Computed properties of MgGaAs (C2)

The starting structure is a calculated one from the Alexandria database (agm002097823).

We optimised the atoms and lattice with plane-wave HSE06 in our DFT code, keeping the symmetry. We then ran MVS (VASP) on the result. For comparison we relaxed it with r2SCAN (our DFT code) and r2SCAN+rVV10 (our DFT code).

Computing times, on virtual CPUs of a shared AMD EPYC server
Method | k-points | One run
HSE06 (our DFT code) | 10×10×5 | 2.3 min on 8 CPUs
HSE06 (VASP) | 4×4×2 | not given
r2SCAN (our DFT code) | 10×10×5 | 2.9 min on 1 CPU
MVS (VASP) | 10×10×5 | not given
r2SCAN+rVV10 (our DFT code) | 10×10×5 | 1.7 min on 1 CPU
HSE12s (our DFT code) | 4×4×2 | 75 s on 1 CPU
One run is the wall time to compute the 6-atom cell from scratch, at fixed geometry with those k-points, plus any analysis of its bands, orbitals and charges, which differs between methods. Semilocal runs correct the energies, forces and stresses of HSE06 (VASP) and HSE12s (our DFT code) for a coarse k-mesh, and a single run's time leaves them out.

MVS is the meta-GGA “made very simple”, a forerunner of SCAN.

The crystal is monoclinic (C2). Its primitive cell in extended XYZ format, in Å:
6
Lattice="3.9277 -2.2798 -0.0005 3.9277 2.2798 -0.0005 -2.5236 0 7.5669" pbc="T T T"
Mg 1.461 0.012 1.126
Mg 3.871 0.012 6.44
Ga 0.219 0.31 3.892
Ga 5.113 0.31 3.674
As -1.308 0.001 5.938
As 6.64 0.001 1.628

Method | Band gap (eV) | Formation energy (eV/atom) | Volume per atom (Å³)
HSE06 | 0.56 | −0.410 | 22.59
r2SCAN | 0.29 | −0.429 | 22.41
MVS | 0.74 | n/a | n/a
r2SCAN+rVV10 | 0.33 | −0.412 | 22.17

In HSE06 the gap is indirect; the conduction edge is mainly Ga s and Ga p. Local-orbital LDA in the program SIESTA disagrees on the band gap, giving 0.00 eV.

At 0 K, PBEsol in our DFT code finds no imaginary vibration at the zone centre. The machine-learned potential MACE-MPA-0 relaxes the crystal into a higher symmetry, or very nearly so.